Relaxed structures from a DFT study of Y on Ti's site in Pb2ZrTiO6 (R3m)

They can include metastable forms and reference structures, such as a clean host or a free molecule. Learned potentials proposed many of the starting structures, and made any amorphous part.

A periodic cell (O36Pb12Ti5YZr6, charge -1), relaxed in r2SCAN:
60
Lattice="5.7339 -6.621 -4.7477 -2.867 8.2762 -4.7477 5.7339 6.621 4.7477" pbc="T T T"
O 4.244 2.49 -7.792
Y 2.867 1.66 -6.256
O 5.815 -1.705 -5.266
O 4.487 0.67 -5.268
O 2.879 3.57 -5.284
O 7.151 5.741 -5.328
O 4.296 5.903 -5.25
O 1.427 5.899 -5.237
Pb 5.743 3.34 -4.754
Pb 2.902 -1.65 -4.745
Pb 0.003 3.31 -4.749
Zr 8.604 4.925 -3.895
Zr 5.759 0.007 -3.831
Zr 2.868 4.983 -3.837
O 8.652 6.675 -3.045
O 7.182 9.039 -3.04
O 5.754 1.766 -2.863
O 1.333 4.103 -2.86
O 4.404 4.115 -2.854
O 7.079 4.089 -2.853
O 4.237 -0.903 -2.843
O 7.27 -0.922 -2.847
O 2.874 6.761 -2.838
O 1.512 9.041 -2.848
O 4.223 9.051 -2.841
Pb 5.798 -3.238 -2.423
Pb 2.87 1.636 -2.395
Pb 8.625 1.666 -2.429
Pb 0.028 6.58 -2.401
Pb 5.668 6.647 -2.398
Ti 2.879 -1.668 -1.482
Ti 8.608 -1.641 -1.488
Ti 0.008 3.306 -1.48
Ti 5.738 3.336 -1.494
Ti 2.858 8.258 -1.481
O 2.866 0.022 -0.614
O 8.58 0.045 -0.613
O 4.3 2.448 -0.613
O 1.462 2.466 -0.62
O 7.163 2.513 -0.57
O 10.013 2.531 -0.572
O 2.857 9.924 -0.57
O 4.325 12.342 -0.595
O 5.652 4.919 -0.513
O 6.951 7.336 -0.52
O 1.483 7.409 -0.52
O 4.238 7.409 -0.52
Pb 0.014 0.023 -0.064
Pb 5.737 -0.044 -0.033
Pb 2.856 4.997 -0.032
Zr 2.925 1.68 0.857
Zr 8.555 1.677 0.854
Zr 5.72 6.596 0.918
O 2.828 3.398 1.901
O 8.623 3.424 1.883
O 4.181 5.706 1.906
O 7.244 5.717 1.901
O 5.689 8.373 1.894
O 4.4 10.716 1.888
Pb 5.743 3.323 2.33

A periodic cell (O36Pb12Ti5YZr6, charge +1), relaxed in r2SCAN:
60
Lattice="5.7339 -6.621 -4.7477 -2.867 8.2762 -4.7477 5.7339 6.621 4.7477" pbc="T T T"
O 4.351 2.255 -7.827
Y 2.983 1.709 -6.189
O 2.572 3.594 -5.323
O 7.028 5.596 -5.333
O 4.215 5.904 -5.275
O 5.902 -1.743 -5.194
O 4.282 0.393 -5.185
O 1.312 5.976 -5.047
Pb 0.109 3.3 -4.875
Pb 3.075 -1.712 -4.803
Pb 5.892 3.476 -4.806
Zr 8.602 5.001 -3.961
Zr 5.807 0.058 -3.853
Zr 2.88 4.985 -3.871
O 7.324 8.367 -3.24
O 7.956 7.003 -3.132
O 7.298 -0.927 -2.88
O 4.357 -1.07 -2.796
O 1.29 4.104 -2.835
O 4.364 4.083 -2.835
O 7.081 4.074 -2.843
O 2.761 6.729 -2.755
O 1.625 9.149 -2.827
O 5.663 1.717 -2.741
O 4.365 8.922 -2.733
Pb 5.913 -3.103 -2.586
Pb 8.78 1.764 -2.532
Pb 0.179 6.536 -2.498
Pb 3.057 1.729 -2.429
Pb 5.505 6.614 -2.411
Ti 2.965 -1.685 -1.511
Ti 8.618 -1.606 -1.519
Ti 5.783 3.344 -1.484
Ti 0.057 3.353 -1.489
Ti 2.862 8.308 -1.458
O 8.538 0.037 -0.653
O 2.932 0.081 -0.697
O 1.433 2.405 -0.609
O 4.289 2.546 -0.567
O 10.043 2.513 -0.455
O 5.709 4.944 -0.51
O 1.348 7.571 -0.528
O 6.826 7.608 -0.549
O 4.223 12.565 -0.505
Pb 0.36 0.153 -0.438
O 7.137 2.482 -0.39
O 4.089 7.332 -0.405
O 2.887 9.948 -0.408
Pb 5.749 -0.063 -0.068
Pb 2.915 4.985 -0.072
Zr 8.557 1.619 0.788
Zr 2.979 1.672 0.877
Zr 5.771 6.632 0.871
O 2.718 3.357 1.91
O 4.286 5.587 1.938
O 7.268 5.697 1.87
O 5.513 8.383 1.932
O 8.662 3.221 2.079
O 4.252 10.947 2.084
Pb 5.808 3.489 2.219

A periodic cell (O36Pb12Ti5YZr6, atomic moments summing to 0.9 μB), relaxed in r2SCAN:
60
Lattice="5.7339 -6.621 -4.7477 -2.867 8.2762 -4.7477 5.7339 6.621 4.7477" pbc="T T T"
O 3.397 0.062 -7.791
O 4.007 2.85 -7.801
Y 2.872 1.664 -6.283
O 5.576 -1.668 -5.281
O 4.675 1.008 -5.273
O 2.497 3.551 -5.271
O 4.382 5.695 -5.27
O 7.242 5.971 -5.257
O 1.465 6.086 -5.201
Pb 5.81 3.304 -4.793
Pb 0.016 3.386 -4.819
Zr 8.629 4.936 -3.892
Zr 2.901 4.991 -3.869
Zr 5.74 -0.001 -3.835
O 6.97 8.67 -3.022
O 7.18 -1.06 -2.853
O 0.25 1.758 -2.862
O 6.019 1.774 -2.86
O 1.2 4.365 -2.86
O 4.05 9.279 -2.857
O 3.124 -3.254 -2.828
O 4.128 -0.706 -2.823
O 4.274 3.918 -2.837
O 7.004 4.337 -2.793
O 3.039 6.772 -2.846
O 1.305 8.822 -2.829
Pb 5.74 -3.237 -2.491
Pb 8.586 1.615 -2.488
Pb 5.714 6.583 -2.474
Pb 2.846 1.659 -2.44
Pb 0.106 6.615 -2.408
Ti 2.872 -1.654 -1.485
Ti 8.603 -1.64 -1.493
Ti -0.016 3.315 -1.497
Ti 5.722 3.32 -1.478
Ti 2.898 8.256 -1.479
O 2.606 0.014 -0.582
O 8.351 0.034 -0.613
O 4.404 2.259 -0.583
O 1.574 2.695 -0.648
O 7.144 7.004 -0.559
O 4.424 12.156 -0.607
O 10.158 2.331 -0.524
O 7.243 2.681 -0.526
O 5.442 4.865 -0.465
O 1.627 7.245 -0.504
O 4.382 7.606 -0.538
O 2.624 9.908 -0.531
Pb 5.708 -0.007 -0.083
Pb 8.566 4.917 -0.053
Pb 2.863 4.979 -0.067
Zr 8.556 1.648 0.858
Zr 2.864 1.694 0.851
Zr 5.732 6.616 0.888
O 3.085 3.409 1.9
O 7.131 5.518 1.895
O 4.106 5.925 1.925
O 4.283 10.51 1.901
Pb 5.741 3.328 2.272
Pb 5.729 6.641 4.583

A periodic cell (O36Pb12Ti5YZr6, charge +1), relaxed in r2SCAN:
60
Lattice="5.7339 -6.621 -4.7477 -2.867 8.2762 -4.7477 5.7339 6.621 4.7477" pbc="T T T"
O 4.452 1.965 -7.857
O 1.838 3.254 -7.67
Pb 2.903 5.073 -6.972
Y 2.871 1.648 -6.297
O 6.946 5.492 -5.387
O 6.044 -1.762 -5.274
O 3.239 3.59 -5.323
O 1.326 5.597 -5.315
O 4.116 6.107 -5.317
O 4.279 0.412 -5.176
Pb 5.746 3.343 -4.839
Zr 5.825 -0.002 -3.871
Zr 8.532 4.972 -3.907
Zr 2.845 4.972 -3.798
O 8.069 6.742 -3.089
O 7.879 -3.352 -2.878
O 4.611 -1.457 -2.888
O 1.709 -0.637 -2.864
O 1.401 3.92 -2.879
O 7.47 -0.678 -2.846
O 7.153 3.896 -2.84
O 4.445 4.198 -2.832
O -1.34 4.328 -2.826
O 2.69 6.769 -2.844
O 4.423 8.919 -2.757
O 1.597 9.297 -2.833
O 5.523 1.637 -2.745
Pb 2.915 1.655 -2.49
Pb 8.624 1.778 -2.522
Pb 0.034 6.516 -2.47
Pb 5.636 6.595 -2.469
Ti 2.808 -1.708 -1.514
Ti 8.616 -1.545 -1.474
Ti 0.016 3.288 -1.495
Ti 5.727 3.308 -1.465
Ti 2.861 8.247 -1.466
O 3.188 0.005 -0.694
O 1.325 2.214 -0.651
O 9.895 2.704 -0.611
O 6.779 7.612 -0.556
O 7.072 2.354 -0.49
O 4.206 2.649 -0.496
O 5.854 4.925 -0.517
O 1.341 7.587 -0.532
O 3.033 9.915 -0.514
O 4.211 12.648 -0.506
O 8.846 -0.027 -0.436
O 4.068 7.25 -0.448
Pb 5.742 0.033 -0.089
Pb 8.679 4.919 -0.139
Pb 2.865 4.964 -0.084
Pb 5.642 9.878 -0.071
Zr 2.852 1.588 0.813
Zr 8.598 1.73 0.875
Zr 5.741 6.584 0.885
O 8.269 3.454 1.903
O 4.318 5.424 1.927
O 5.432 8.354 1.871
Pb 5.691 3.217 2.216
Pb 5.793 6.614 4.51

A periodic cell (O36Pb12Ti5YZr6, charge -1), relaxed in r2SCAN:
60
Lattice="5.7339 -6.621 -4.7477 -2.867 8.2762 -4.7477 5.7339 6.621 4.7477" pbc="T T T"
O 4.289 2.387 -7.787
Y 2.867 1.666 -6.25
O 5.812 -1.702 -5.256
O 4.5 0.69 -5.278
O 2.853 3.574 -5.293
O 7.15 5.726 -5.345
O 1.429 5.899 -5.251
O 4.301 5.898 -5.239
Pb 2.869 8.232 -4.775
Pb 2.871 -1.637 -4.746
Pb -0.012 3.336 -4.734
Pb 5.75 3.322 -4.747
Zr 8.601 4.923 -3.895
Zr 5.759 -0.001 -3.828
Zr 2.87 4.983 -3.828
O 8.531 6.677 -3.034
O 7.23 9.128 -3.025
O 5.765 1.762 -2.86
O 4.395 4.099 -2.852
O 7.067 4.096 -2.859
O 4.229 -0.894 -2.848
O 7.278 -0.91 -2.838
O 1.334 4.107 -2.85
O 2.863 6.765 -2.841
O 1.514 9.044 -2.85
O 4.223 9.055 -2.839
Pb 5.69 -3.234 -2.424
Pb 2.848 1.65 -2.403
Pb 8.621 1.653 -2.428
Pb 0.063 6.639 -2.407
Pb 5.714 6.59 -2.404
Ti 2.862 -1.652 -1.484
Ti 8.588 -1.655 -1.484
Ti 0.001 3.324 -1.477
Ti 5.729 3.319 -1.495
Ti 2.881 8.257 -1.484
O 2.877 0.034 -0.627
O 8.597 0.038 -0.597
O 1.457 2.471 -0.605
O 4.298 2.45 -0.607
O 7.168 2.51 -0.577
O 10.012 2.52 -0.589
O 2.859 9.925 -0.575
O 4.317 12.36 -0.58
O 5.65 4.915 -0.521
O 6.988 7.277 -0.526
O 1.489 7.413 -0.525
O 4.258 7.421 -0.519
Pb 2.852 4.981 -0.017
Zr 2.915 1.679 0.86
Zr 8.544 1.682 0.855
Zr 5.708 6.608 0.921
O 2.837 3.398 1.897
O 8.643 3.425 1.891
O 4.187 5.704 1.906
O 7.238 5.71 1.9
O 5.715 8.377 1.89
O 4.395 10.714 1.889
Pb 5.707 3.325 2.319
Pb 5.718 6.647 4.677

A periodic cell (O36Pb12Ti5YZr6, charge +1), relaxed in HSE06:
60
Lattice="5.7339 -6.621 -4.7477 -2.867 8.2762 -4.7477 5.7339 6.621 4.7477" pbc="T T T"
O 4.345 2.289 -7.828
Y 2.991 1.708 -6.193
O 2.58 3.579 -5.306
O 7.025 5.62 -5.344
O 4.22 5.9 -5.282
O 5.881 -1.757 -5.206
O 4.31 0.411 -5.192
O 1.311 5.96 -5.089
Pb 3.076 -1.685 -4.763
Pb 0.116 3.29 -4.826
Pb 5.864 3.489 -4.77
Pb 2.88 8.212 -4.765
Zr 8.605 4.978 -3.969
Zr 2.876 4.972 -3.864
Zr 5.804 0.074 -3.839
O 7.34 8.334 -3.234
O 7.966 7.007 -3.122
O 7.283 -0.939 -2.879
O 7.068 4.083 -2.866
O 4.341 -1.054 -2.807
O 5.664 1.729 -2.759
O 1.285 4.111 -2.833
O 4.359 4.086 -2.848
O 2.759 6.728 -2.777
O 4.351 8.929 -2.774
O 1.609 9.123 -2.84
Pb 5.917 -3.09 -2.534
Pb 8.808 1.758 -2.504
Pb 0.184 6.53 -2.457
Pb 3.062 1.721 -2.409
Pb 5.521 6.624 -2.395
Ti 2.965 -1.681 -1.495
Ti 8.618 -1.596 -1.506
Ti 0.066 3.35 -1.469
Ti 5.78 3.35 -1.474
Ti 2.859 8.299 -1.45
O 8.539 0.029 -0.659
O 2.917 0.068 -0.692
O 1.431 2.406 -0.619
O 4.295 2.54 -0.579
O 10.048 2.49 -0.485
O 5.695 4.931 -0.525
O 1.376 7.538 -0.534
O 6.85 7.583 -0.545
O 4.221 12.55 -0.529
Pb 0.358 0.161 -0.407
O 7.138 2.492 -0.417
O 4.104 7.361 -0.443
O 2.871 9.95 -0.44
Pb 2.911 4.984 -0.022
Zr 8.529 1.644 0.779
Zr 2.983 1.674 0.887
Zr 5.778 6.632 0.866
O 2.733 3.365 1.89
O 4.269 5.618 1.921
O 7.253 5.691 1.861
O 5.53 8.376 1.917
O 8.658 3.233 2.04
O 4.25 10.926 2.046
Pb 5.808 3.5 2.244

A periodic cell (O36Pb12Ti5YZr6, net moment 1 μB), relaxed in HSE06:
60
Lattice="5.7339 -6.621 -4.7477 -2.867 8.2762 -4.7477 5.7339 6.621 4.7477" pbc="T T T"
O 3.423 0.035 -7.773
O 4.001 2.828 -7.827
Y 2.875 1.668 -6.278
O 5.596 -1.68 -5.299
O 4.691 0.951 -5.328
O 4.36 5.755 -5.282
O 7.22 5.945 -5.262
O 2.574 3.549 -5.246
O 1.448 6.061 -5.244
Pb 0.027 3.407 -4.794
Pb 5.823 3.31 -4.742
Zr 8.638 4.918 -3.887
Zr 2.921 5.01 -3.862
Zr 5.738 -0.012 -3.822
O 6.992 8.713 -3.022
O 3.063 -3.254 -2.853
O 7.202 -1.023 -2.866
O 4.139 -0.739 -2.853
O 0.24 1.78 -2.878
O 5.96 1.766 -2.882
O 1.168 4.461 -2.877
O 3.044 6.786 -2.862
O 4.044 9.253 -2.872
O 4.282 3.973 -2.822
O 7.022 4.295 -2.823
O 1.24 8.753 -2.848
Pb 5.744 -3.236 -2.453
Pb 8.564 1.614 -2.47
Pb 5.715 6.583 -2.452
Pb 2.857 1.653 -2.409
Pb 0.118 6.6 -2.319
Ti 2.873 -1.649 -1.483
Ti 8.612 -1.637 -1.479
Ti -0.044 3.298 -1.488
Ti 5.719 3.326 -1.46
Ti 2.919 8.242 -1.473
O 1.55 2.67 -0.676
O 2.637 0.02 -0.617
O 8.404 0.03 -0.626
O 4.383 2.296 -0.58
O 7.225 2.632 -0.559
O 7.118 7.058 -0.561
O 2.654 9.9 -0.556
O 4.399 12.203 -0.628
O 10.141 2.36 -0.535
O 5.51 4.859 -0.478
O 1.619 7.234 -0.542
O 4.353 7.573 -0.542
Pb 5.704 -0.021 -0.038
Pb 8.547 4.92 -0.004
Pb 2.882 4.983 -0.016
Zr 8.542 1.642 0.864
Zr 2.853 1.695 0.854
Zr 5.74 6.638 0.9
O 3.037 3.392 1.905
O 7.139 5.55 1.88
O 4.133 5.884 1.913
O 4.285 10.492 1.877
Pb 5.764 3.364 2.286
Pb 5.733 6.641 4.614
